Relaxed structures: FeNi2O4

The amount of Mg in FeNi2O4 was varied, by putting it in place of one Ni atom in cells of 28 and 14 atoms. In each cell the atoms and the lattice relaxed.

FeNi2O4 (Fd-3m), spin-polarized, relaxed in r2SCAN (VASP) (doubtful: two programs disagree under PBEsol):
{"group": "Fd-3m", "origin": 2, "cell": {"a": 8.236}, "sites": [["Fe", "8a", 0.125, 0.125, 0.125], ["Ni", "16d", 0, 0, 0.5], ["O", "32e", 0.007, 0.007, 0.743]]}

FeNi2O4 (Fd-3m), spin-polarized, relaxed in PBEsol (VASP) (doubtful):
{"group": "Fd-3m", "origin": 2, "cell": {"a": 8.108}, "sites": [["Fe", "8a", 0.125, 0.125, 0.125], ["Ni", "16d", 0, 0, 0.5], ["O", "32e", 0.009, 0.009, 0.741]]}

Mg substituting for Ni in FeNi2O4 (Fd-3m), 25% Mg, spin-polarized, relaxed in r2SCAN (VASP) (doubtful: two programs disagree under PBEsol):
{"group": "R-3m", "cell": {"a": 5.84, "c": 14.211}, "sites": [["Fe", "6c", 0, 0, 0.1188], ["Mg", "3b", 0, 0, 0.5], ["Ni", "9e", 0, 0.5, 0], ["O", "6c", 0, 0, 0.2522], ["O", "18h", 0.0196, 0.5098, 0.2566]]}

Mg substituting for Ni in FeNi2O4 (Fd-3m), 25% Mg, spin-polarized, relaxed in PBEsol (VASP) (doubtful):
{"group": "R-3m", "cell": {"a": 5.772, "c": 14.067}, "sites": [["Fe", "6c", 0, 0, 0.1199], ["Mg", "3b", 0, 0, 0.5], ["Ni", "9e", 0, 0.5, 0], ["O", "6c", 0, 0, 0.2532], ["O", "18h", 0.0211, 0.5105, 0.2588]]}
